Relaxed structures: RbTl2NbSe4

Hydrostatic pressure was applied to RbTl2NbSe4. The atoms and the lattice relaxed at each pressure.

RbTl2NbSe4 (I-42m), relaxed in r2SCAN+rVV10 (VASP):
{"group": "I-42m", "cell": {"a": 7.865, "c": 8.228}, "sites": [["Nb", "2b", 0, 0, 0.5], ["Rb", "2a", 0, 0, 0], ["Se", "8i", 0.1816, 0.1816, 0.3384], ["Tl", "4c", 0, 0.5, 0]]}

RbTl2NbSe4 (I-42m), relaxed in TM (VASP):
{"group": "I-42m", "cell": {"a": 7.819, "c": 8.147}, "sites": [["Nb", "2b", 0, 0, 0.5], ["Rb", "2a", 0, 0, 0], ["Se", "8i", 0.1824, 0.1824, 0.3375], ["Tl", "4c", 0, 0.5, 0]]}

RbTl2NbSe4 (I-42m), relaxed in r2SCANh (VASP):
{"group": "I-42m", "cell": {"a": 7.934, "c": 8.362}, "sites": [["Nb", "2b", 0, 0, 0.5], ["Rb", "2a", 0, 0, 0], ["Se", "8i", 0.1786, 0.1786, 0.3416], ["Tl", "4c", 0, 0.5, 0]]}

RbTl2NbSe4 (I-42m), at 1 GPa, relaxed in HSE06 (our DFT code):
{"group": "I-42m", "cell": {"a": 7.868, "c": 8.261}, "sites": [["Nb", "2b", 0, 0, 0.5], ["Rb", "2a", 0, 0, 0], ["Se", "8i", 0.1799, 0.1799, 0.3407], ["Tl", "4c", 0, 0.5, 0]]}

RbTl2NbSe4 (I-42m), at 1 GPa, relaxed in PBEsol (our DFT code):
{"group": "I-42m", "cell": {"a": 7.701, "c": 8.034}, "sites": [["Nb", "2b", 0, 0, 0.5], ["Rb", "2a", 0, 0, 0], ["Se", "8i", 0.1849, 0.1849, 0.3376], ["Tl", "4c", 0, 0.5, 0]]}

RbTl2NbSe4 (I-42m), at 1 GPa, relaxed in r2SCAN (our DFT code):
{"group": "I-42m", "cell": {"a": 7.839, "c": 8.19}, "sites": [["Nb", "2b", 0, 0, 0.5], ["Rb", "2a", 0, 0, 0], ["Se", "8i", 0.1814, 0.1814, 0.3384], ["Tl", "4c", 0, 0.5, 0]]}

RbTl2NbSe4 (I-42m), at 1 GPa, relaxed in r2SCAN+rVV10 (VASP):
{"group": "I-42m", "cell": {"a": 7.776, "c": 8.077}, "sites": [["Nb", "2b", 0, 0, 0.5], ["Rb", "2a", 0, 0, 0], ["Se", "8i", 0.1836, 0.1836, 0.336], ["Tl", "4c", 0, 0.5, 0]]}

RbTl2NbSe4 (I-42m), at 1 GPa, relaxed in TM (VASP):
{"group": "I-42m", "cell": {"a": 7.73, "c": 7.998}, "sites": [["Nb", "2b", 0, 0, 0.5], ["Rb", "2a", 0, 0, 0], ["Se", "8i", 0.1845, 0.1845, 0.3351], ["Tl", "4c", 0, 0.5, 0]]}

RbTl2NbSe4 (I-42m), at 1 GPa, relaxed in r2SCANh (VASP):
{"group": "I-42m", "cell": {"a": 7.835, "c": 8.187}, "sites": [["Nb", "2b", 0, 0, 0.5], ["Rb", "2a", 0, 0, 0], ["Se", "8i", 0.1807, 0.1807, 0.3387], ["Tl", "4c", 0, 0.5, 0]]}

RbTl2NbSe4 (I-42m), at 2 GPa, relaxed in HSE06 (our DFT code):
{"group": "I-42m", "cell": {"a": 7.779, "c": 8.099}, "sites": [["Nb", "2b", 0, 0, 0.5], ["Rb", "2a", 0, 0, 0], ["Se", "8i", 0.1819, 0.1819, 0.338], ["Tl", "4c", 0, 0.5, 0]]}

RbTl2NbSe4 (I-42m), at 2 GPa, relaxed in PBEsol (our DFT code):
{"group": "I-42m", "cell": {"a": 7.626, "c": 7.894}, "sites": [["Nb", "2b", 0, 0, 0.5], ["Rb", "2a", 0, 0, 0], ["Se", "8i", 0.1867, 0.1867, 0.3352], ["Tl", "4c", 0, 0.5, 0]]}

RbTl2NbSe4 (I-42m), at 2 GPa, relaxed in r2SCAN (our DFT code):
{"group": "I-42m", "cell": {"a": 7.756, "c": 8.052}, "sites": [["Nb", "2b", 0, 0, 0.5], ["Rb", "2a", 0, 0, 0], ["Se", "8i", 0.1833, 0.1833, 0.3362], ["Tl", "4c", 0, 0.5, 0]]}

RbTl2NbSe4 (I-42m), at 2 GPa, relaxed in r2SCAN+rVV10 (VASP):
{"group": "I-42m", "cell": {"a": 7.701, "c": 7.955}, "sites": [["Nb", "2b", 0, 0, 0.5], ["Rb", "2a", 0, 0, 0], ["Se", "8i", 0.1853, 0.1853, 0.334], ["Tl", "4c", 0, 0.5, 0]]}

RbTl2NbSe4 (I-42m), at 2 GPa, relaxed in TM (VASP):
{"group": "I-42m", "cell": {"a": 7.656, "c": 7.878}, "sites": [["Nb", "2b", 0, 0, 0.5], ["Rb", "2a", 0, 0, 0], ["Se", "8i", 0.1863, 0.1863, 0.3332], ["Tl", "4c", 0, 0.5, 0]]}

RbTl2NbSe4 (I-42m), at 2 GPa, relaxed in r2SCANh (VASP):
{"group": "I-42m", "cell": {"a": 7.753, "c": 8.049}, "sites": [["Nb", "2b", 0, 0, 0.5], ["Rb", "2a", 0, 0, 0], ["Se", "8i", 0.1826, 0.1826, 0.3365], ["Tl", "4c", 0, 0.5, 0]]}

RbTl2NbSe4 (I-42m), at 3 GPa, relaxed in HSE06 (our DFT code):
{"group": "I-42m", "cell": {"a": 7.704, "c": 7.97}, "sites": [["Nb", "2b", 0, 0, 0.5], ["Rb", "2a", 0, 0, 0], ["Se", "8i", 0.1837, 0.1837, 0.336], ["Tl", "4c", 0, 0.5, 0]]}

RbTl2NbSe4 (I-42m), at 3 GPa, relaxed in PBEsol (our DFT code):
{"group": "I-42m", "cell": {"a": 7.562, "c": 7.779}, "sites": [["Nb", "2b", 0, 0, 0.5], ["Rb", "2a", 0, 0, 0], ["Se", "8i", 0.1883, 0.1883, 0.3333], ["Tl", "4c", 0, 0.5, 0]]}

RbTl2NbSe4 (I-42m), at 3 GPa, relaxed in r2SCAN (our DFT code):
{"group": "I-42m", "cell": {"a": 7.686, "c": 7.937}, "sites": [["Nb", "2b", 0, 0, 0.5], ["Rb", "2a", 0, 0, 0], ["Se", "8i", 0.1849, 0.1849, 0.3343], ["Tl", "4c", 0, 0.5, 0]]}

RbTl2NbSe4 (I-42m), at 3 GPa, relaxed in r2SCAN+rVV10 (VASP):
{"group": "I-42m", "cell": {"a": 7.637, "c": 7.852}, "sites": [["Nb", "2b", 0, 0, 0.5], ["Rb", "2a", 0, 0, 0], ["Se", "8i", 0.1869, 0.1869, 0.3324], ["Tl", "4c", 0, 0.5, 0]]}

RbTl2NbSe4 (I-42m), at 3 GPa, relaxed in TM (VASP):
{"group": "I-42m", "cell": {"a": 7.592, "c": 7.776}, "sites": [["Nb", "2b", 0, 0, 0.5], ["Rb", "2a", 0, 0, 0], ["Se", "8i", 0.1879, 0.1879, 0.3317], ["Tl", "4c", 0, 0.5, 0]]}

RbTl2NbSe4 (I-42m), at 3 GPa, relaxed in r2SCANh (VASP):
{"group": "I-42m", "cell": {"a": 7.683, "c": 7.935}, "sites": [["Nb", "2b", 0, 0, 0.5], ["Rb", "2a", 0, 0, 0], ["Se", "8i", 0.1842, 0.1842, 0.3347], ["Tl", "4c", 0, 0.5, 0]]}
